Relaxed structures: AlP

One point defect at a time was put into AlP: P vacancy; Al interstitial. The perfect cell has 54 atoms. Its lattice was held, and the atoms relaxed.

A neutral Al interstitial in AlP (F-43m), 54-atom cell, spin-polarized, relaxed in PBE (GPAW):
{"group": "F-43m", "cell": {"a": 16.534}, "sites": [["Al", "4a", 0, 0, 0], ["Al", "4b", 0, 0, 0.5], ["Al", "16e", 0.1668, 0.1668, 0.8332], ["Al", "16e", 0.1701, 0.1701, 0.1701], ["Al", "24f", 0, 0, 0.1725], ["Al", "48h", 0.0003, 0.1664, 0.3336], ["P", "4d", 0.25, 0.25, 0.75], ["P", "16e", 0.0832, 0.0832, 0.4168], ["P", "16e", 0.0845, 0.0845, 0.0845], ["P", "24g", 0.0825, 0.25, 0.25], ["P", "48h", 0.0841, 0.0841, 0.7491]]}
